Relaxed structures from a DFT study of Hf on In's site in In2O3 (Ia-3); C2-symmetric In site

They can include metastable forms, forms that only their symmetry keeps from distorting, and reference structures, such as a clean host or a free molecule. Many lattices were held, and may come from another functional.

A supercell with the defect (1 Hf, 31 In and 48 O atoms, charge +1), relaxed in r2SCAN:
80
Lattice="0 0 -10.1756 0 10.1756 0 10.1756 0 0" pbc="T T T"
In 2.533 2.887 -10.173
O 6.513 3.742 -9.199
O 1.423 6.461 -9.195
O 8.767 8.832 -9.201
O 3.58 1.275 -9.121
O 9.196 1.424 -8.833
O 0.97 3.672 -8.83
O 8.829 6.059 -8.751
O 6.054 6.515 -8.844
O 4.077 8.78 -8.796
O 6.405 0.973 -8.747
O 3.743 4.088 -8.746
O 1.383 9.264 -8.694
In 5.101 2.56 -7.962
In 10.163 7.625 -7.967
Hf 2.887 0 -7.632
In 7.968 0 -7.632
In 2.203 5.088 -7.632
In 7.292 5.088 -7.632
In 10.163 2.551 -7.297
In 5.101 7.616 -7.302
O 1.384 0.912 -6.569
O 4.078 1.395 -6.468
O 8.829 4.117 -6.513
O 3.744 6.088 -6.518
O 6.405 9.203 -6.516
O 6.053 3.661 -6.42
O 0.971 6.504 -6.433
O 9.196 8.752 -6.431
O 8.768 1.344 -6.063
O 1.424 3.715 -6.068
O 6.514 6.434 -6.064
O 3.58 8.901 -6.143
In 5.098 0.007 -5.08
In 2.543 2.212 -5.068
In 7.639 2.89 -5.083
In 5.093 5.098 -5.08
In 10.174 5.083 -5.085
In 2.533 7.289 -5.091
In 7.631 7.969 -5.082
In 10.167 10.171 -5.082
O 6.517 1.346 -4.119
O 3.666 3.751 -4.115
O 8.749 6.43 -4.117
O 1.432 8.832 -4.115
O 0.975 1.421 -3.761
O 4.108 6.532 -3.755
O 3.747 0.969 -3.678
O 9.208 3.659 -3.745
O 6.432 4.119 -3.659
O 1.342 6.058 -3.664
O 6.049 8.752 -3.75
O 8.83 9.2 -3.657
In 5.094 2.551 -2.886
In 0 7.629 -2.884
In 2.205 0 -2.544
In 7.29 0 -2.544
In 2.882 5.088 -2.544
In 7.978 5.088 -2.544
In 0 2.547 -2.204
In 5.094 7.625 -2.202
O 8.831 0.976 -1.43
O 1.342 4.118 -1.424
O 6.432 6.057 -1.429
O 3.746 9.208 -1.41
O 6.049 1.423 -1.338
O 4.108 3.644 -1.334
O 9.209 6.518 -1.343
O 0.974 8.754 -1.327
O 1.432 1.343 -0.973
O 8.749 3.746 -0.971
O 3.666 6.425 -0.974
O 6.517 8.829 -0.969
In 10.167 0.005 -0.006
In 7.631 2.207 -0.006
In 5.093 5.077 -0.008
In 10.174 5.093 -0.003
In 7.639 7.286 -0.005
In 2.542 7.963 -0.02
In 5.098 10.168 -0.008

A supercell with the defect (1 Hf, 63 In and 96 O atoms, charge +1), relaxed in r2SCAN:
160
Lattice="-10.1756 -10.1756 0 -10.1756 0 -10.1756 0 -10.1756 -10.1756" pbc="T T T"
O -11.576 -11.523 -19.38
O -14.296 -13.842 -19.009
O -16.607 -16.273 -18.926
In -13.061 -15.261 -17.804
In -12.376 -10.176 -17.807
In -15.267 -12.72 -17.466
In -10.187 -7.626 -17.47
O -16.609 -14.303 -16.694
O -13.915 -11.148 -16.689
O -8.787 -9.265 -16.745
O -16.271 -18.955 -16.645
O -14.294 -16.695 -16.597
O -11.141 -11.597 -16.608
O -18.932 -16.641 -16.241
O -13.839 -13.919 -16.237
O -11.577 -8.829 -16.235
In -15.253 -20.344 -15.253
In -12.713 -17.462 -15.259
In -15.259 -15.257 -15.259
In -17.81 -13.065 -15.265
In -12.721 -12.379 -15.262
In -10.181 -10.181 -15.259
In -10.178 -5.091 -15.262
In -7.632 -7.966 -15.244
O -13.839 -19.005 -14.294
O -16.685 -16.608 -14.292
O -11.601 -13.92 -14.295
O -8.74 -11.517 -14.3
O -13.834 -8.832 -14.293
O -11.144 -16.69 -13.919
O -16.238 -13.837 -13.919
O -14.292 -11.6 -13.918
O -6.432 -9.209 -13.855
O -9.202 -8.753 -13.939
O -11.145 -6.518 -13.921
O -13.917 -16.233 -13.836
O -19.008 -14.296 -13.839
O -8.833 -14.291 -13.838
O -11.517 -11.15 -13.837
In -15.257 -17.802 -13.059
In -10.175 -12.722 -13.062
In -17.465 -15.263 -12.72
In -12.373 -15.263 -12.72
In -13.062 -10.176 -12.723
In -7.973 -10.179 -12.717
In -2.887 -10.176 -12.716
In -12.377 -5.088 -12.72
In -10.175 -17.805 -12.377
In -15.257 -12.725 -12.381
In -5.089 -12.721 -12.373
In -10.176 -7.631 -12.379
O -11.518 -19.377 -11.602
O -8.833 -16.236 -11.601
O -13.918 -14.293 -11.603
O -16.607 -11.143 -11.584
O -6.43 -11.147 -11.603
O -11.523 -9.203 -11.605
O -8.832 -6.056 -11.6
O -11.145 -13.838 -11.52
O -19.377 -11.598 -11.5
O -9.204 -11.6 -11.523
O -4.117 -8.751 -11.521
O -14.303 -8.749 -11.512
O -6.062 -6.515 -11.52
O -11.145 -3.658 -11.518
O -8.753 -8.829 -11.156
O -11.601 -16.608 -11.144
O -16.685 -13.919 -11.147
O -6.515 -13.927 -11.148
O -13.838 -11.522 -11.145
O -3.658 -11.519 -11.146
O -11.603 -6.43 -11.149
In -10.181 -20.346 -10.18
In -7.64 -17.466 -10.174
In -15.26 -15.27 -10.18
In -10.175 -15.261 -10.176
In -12.713 -13.065 -10.18
In -17.808 -12.386 -10.196
In -7.633 -12.378 -10.175
In -15.252 -10.183 -10.186
In -10.18 -10.176 -10.177
In -5.089 -10.175 -10.173
In -12.719 -7.971 -10.18
In -2.546 -7.973 -10.177
In -7.634 -7.286 -10.174
In -10.178 -5.085 -10.178
In -12.72 -2.888 -10.176
O -8.746 -13.924 -9.202
O -11.61 -11.516 -9.201
O -6.516 -8.828 -9.204
O -13.836 -6.433 -9.202
O -3.663 -6.432 -9.203
O -8.756 -3.71 -9.198
O -16.77 -8.905 -9.122
O -9.204 -16.692 -8.83
O -14.295 -13.831 -8.842
O -16.271 -11.572 -8.794
O -6.061 -11.601 -8.833
O -8.837 -11.148 -8.75
O -0.966 -8.754 -8.831
O -11.161 -8.748 -8.833
O -9.206 -6.501 -8.832
O -11.522 -4.117 -8.75
O -11.52 -14.292 -8.749
O -13.95 -9.204 -8.747
O -3.74 -9.203 -8.75
O -6.433 -6.049 -8.745
O -8.786 -0.911 -8.694
In -10.178 -12.721 -7.972
In -15.247 -7.617 -7.964
In -5.091 -7.631 -7.972
In -10.186 -2.55 -7.97
In -7.974 -15.27 -7.633
Hf -17.46 -10.176 -7.632
In -12.383 -10.176 -7.632
In -7.293 -10.176 -7.632
In -7.974 -5.082 -7.631
In -2.886 -5.091 -7.635
In -10.178 -7.63 -7.292
In -5.071 -2.559 -7.299
O -13.95 -11.147 -6.517
O -8.838 -9.203 -6.513
O -11.52 -6.059 -6.514
O -1.346 -6.059 -6.513
O -6.431 -4.078 -6.514
O -9.207 -13.85 -6.431
O -11.16 -11.604 -6.43
O -6.062 -8.751 -6.431
O -4.12 -6.509 -6.43
O -9.204 -3.659 -6.433
O -6.516 -11.524 -6.059
O -11.61 -8.835 -6.062
O -8.745 -6.427 -6.062
O -3.66 -3.742 -6.062
O -6.594 -1.271 -6.142
In -12.719 -12.38 -5.083
In -10.18 -10.175 -5.087
In -5.089 -10.177 -5.09
In -7.633 -7.973 -5.088
In -2.544 -7.288 -5.087
In -10.175 -5.09 -5.087
In -5.087 -5.084 -5.084
In -7.64 -2.886 -5.089
O -8.753 -11.522 -4.107
O -6.515 -6.425 -4.115
O -1.428 -3.746 -4.114
O -6.065 -3.645 -3.754
O -4.127 -1.426 -3.751
O -11.523 -11.149 -3.658
O -6.43 -9.204 -3.66
O -9.205 -8.75 -3.741
O -3.746 -6.058 -3.66
In -10.176 -12.72 -2.884
In -5.089 -7.631 -2.891
In -7.973 -10.173 -2.546
In -7.292 -5.088 -2.544
O -3.746 -4.117 -1.428
O -6.065 -6.532 -1.333
O -8.74 -8.835 -0.963
In -5.087 -5.092 -0.003

A supercell with the defect (1 Hf, 31 In and 48 O atoms, charge +1), relaxed in HSE06:
80
Lattice="0 0 -10.1514 0 10.1514 0 10.1514 0 0" pbc="T T T"
In 2.526 2.883 -10.149
O 6.496 3.733 -9.176
O 1.418 6.447 -9.172
O 8.748 8.81 -9.177
O 3.575 1.274 -9.101
O 9.171 1.42 -8.811
O 0.969 3.665 -8.809
O 6.041 6.498 -8.821
O 4.067 8.759 -8.775
O 6.39 0.971 -8.727
O 3.733 4.077 -8.726
O 8.807 6.047 -8.731
O 1.38 9.24 -8.675
In 5.089 2.554 -7.945
In 10.138 7.606 -7.949
Hf 2.883 0 -7.614
In 7.951 0 -7.614
In 2.196 5.076 -7.614
In 7.273 5.076 -7.613
In 10.138 2.546 -7.278
In 5.089 7.597 -7.282
O 1.38 0.911 -6.551
O 4.068 1.392 -6.452
O 8.807 4.105 -6.496
O 3.733 6.074 -6.501
O 6.39 9.18 -6.5
O 6.04 3.653 -6.406
O 0.969 6.486 -6.419
O 9.171 8.731 -6.416
O 8.748 1.341 -6.05
O 1.418 3.705 -6.055
O 6.497 6.418 -6.051
O 3.575 8.878 -6.127
In 5.087 0.007 -5.067
In 2.535 2.206 -5.056
In 7.62 2.884 -5.071
In 5.08 5.085 -5.068
In 10.148 5.071 -5.073
In 2.526 7.269 -5.078
In 7.612 7.951 -5.07
In 10.142 10.145 -5.07
O 6.501 1.344 -4.107
O 3.657 3.741 -4.103
O 8.729 6.415 -4.105
O 1.427 8.81 -4.103
O 0.974 1.416 -3.751
O 3.737 0.968 -3.671
O 9.184 3.651 -3.736
O 6.417 4.107 -3.651
O 1.339 6.044 -3.656
O 4.096 6.515 -3.745
O 6.036 8.732 -3.74
O 8.808 9.176 -3.65
In 5.081 2.545 -2.88
In 0 7.61 -2.878
In 2.198 0 -2.538
In 7.272 0 -2.538
In 2.876 5.076 -2.538
In 7.959 5.076 -2.538
In -0.001 2.541 -2.198
In 5.081 7.606 -2.196
O 8.809 0.975 -1.426
O 1.339 4.107 -1.419
O 6.417 6.044 -1.424
O 3.737 9.184 -1.406
O 6.037 1.419 -1.336
O 4.096 3.637 -1.331
O 9.184 6.501 -1.34
O 0.973 8.735 -1.325
O 1.427 1.342 -0.972
O 8.729 3.737 -0.971
O 3.658 6.411 -0.973
O 6.5 8.807 -0.968
In 10.142 0.006 -0.006
In 7.612 2.201 -0.006
In 5.08 5.066 -0.008
In 10.148 5.081 -0.003
In 7.62 7.267 -0.005
In 2.535 7.945 -0.02
In 5.087 10.144 -0.009

A supercell with the defect (1 Hf, 31 In and 48 O atoms, charge +1), relaxed in PBEsol:
80
Lattice="0 0 -10.1698 0 10.1698 0 10.1698 0 0" pbc="T T T"
In 2.531 2.886 -10.166
O 6.507 3.739 -9.193
O 1.421 6.458 -9.188
O 8.762 8.827 -9.194
O 3.578 1.272 -9.114
O 9.189 1.421 -8.827
O 0.971 3.671 -8.824
O 6.053 6.508 -8.838
O 4.072 8.774 -8.791
O 6.401 0.973 -8.743
O 3.741 4.084 -8.742
O 8.825 6.057 -8.747
O 1.38 9.261 -8.689
In 5.098 2.558 -7.958
In 10.157 7.622 -7.964
Hf 2.887 0 -7.628
In 7.965 0 -7.627
In 2.2 5.085 -7.627
In 7.286 5.085 -7.627
In 10.157 2.548 -7.29
In 5.098 7.612 -7.297
O 1.381 0.909 -6.565
O 4.073 1.396 -6.465
O 8.825 4.112 -6.508
O 3.741 6.086 -6.512
O 6.401 9.196 -6.511
O 6.052 3.662 -6.416
O 0.971 6.498 -6.43
O 9.189 8.749 -6.428
O 8.763 1.343 -6.061
O 1.422 3.712 -6.066
O 6.508 6.43 -6.061
O 3.579 8.898 -6.142
In 5.095 0.008 -5.078
In 2.541 2.208 -5.066
In 7.634 2.89 -5.08
In 5.09 5.096 -5.076
In 10.168 5.08 -5.082
In 2.532 7.284 -5.089
In 7.626 7.967 -5.079
In 10.161 10.165 -5.08
O 6.512 1.346 -4.114
O 3.665 3.749 -4.111
O 8.746 6.426 -4.114
O 1.429 8.827 -4.112
O 0.975 1.418 -3.758
O 4.104 6.527 -3.752
O 3.744 0.969 -3.678
O 9.202 3.658 -3.742
O 6.428 4.116 -3.658
O 1.341 6.056 -3.664
O 6.046 8.748 -3.748
O 8.825 9.194 -3.657
In 5.091 2.549 -2.886
In 0 7.624 -2.885
In 2.202 0 -2.542
In 7.283 0 -2.542
In 2.882 5.085 -2.543
In 7.976 5.085 -2.543
In 0 2.546 -2.2
In 5.09 7.621 -2.199
O 8.825 0.976 -1.428
O 1.341 4.114 -1.421
O 6.429 6.054 -1.427
O 3.744 9.201 -1.408
O 6.046 1.42 -1.337
O 4.103 3.643 -1.333
O 9.202 6.513 -1.342
O 0.975 8.751 -1.327
O 1.429 1.342 -0.973
O 8.746 3.744 -0.972
O 3.666 6.421 -0.974
O 6.511 8.823 -0.969
In 10.161 0.004 -0.005
In 7.626 2.204 -0.006
In 5.09 5.074 -0.009
In 10.168 5.09 -0.003
In 7.634 7.279 -0.005
In 2.541 7.961 -0.019
In 5.095 10.161 -0.006
